Monoclinic MoIrSe2Te2 from first principles

MoIrSe2Te2 was modelled from MoRuSe2Te2 (P2/m; itself made from RuTe2 by substitution) by replacing Ru by Ir.

Structure relaxed by PBE in the program VASP. Also run on that structure: LDA (GPAW). Relaxed separately: the machine-learned potential MACE-MPA-0.

Computing times, on virtual CPUs of a shared server
Method | k-points | One run
PBE (VASP) | 6×10×5 | not given
LDA (GPAW) | 6×10×5 | 4.3 min on 6 CPUs
MACE-MPA-0 | n/a | under 1 s on 1 CPU
One run is the wall time to compute the 6-atom cell from scratch, at fixed geometry with those k-points, plus any analysis of its bands, orbitals and charges, which differs between methods.

A machine-learned potential finds that this structure, once disturbed, distorts and gains at least 38 meV per atom. The density of states is a broadened average over interpolated bands, and can be 20% or more from the value at the Fermi level itself. The spins were started parallel, and another order may lie lower.

{"space_group": "P2/m (No. 10)", "abc_angstrom": [5.355, 3.917, 6.468], "angles": [90, 92.99, 90], "sites": [["Se", "2n", 0.2739, 0.5, 0.1382], ["Mo", "1a", 0, 0, 0], ["Ir", "1h", 0.5, 0.5, 0.5], ["Te", "2m", 0.2231, 0, 0.6393]]}

Property | PBE | MACE-MPA-0 | LDA
Formation energy (eV/atom) | −0.209 | −0.221 | n/a
Spin moment per atom (μB) | 0.15 | n/a | 0.08
Volume per atom (Å³) | 22.58 | 22.14 | n/a
Bulk modulus (GPa) | n/a | 96 | n/a
Density of states at E_F (states/eV per atom) | 0.36 | n/a | 0.56

It has no band gap in PBE, and the states at the Fermi level are mainly Mo d.

At 0 K, MACE-MPA-0 finds it unstable, with imaginary vibration in a supercell of 48 atoms (down to 100i cm⁻¹).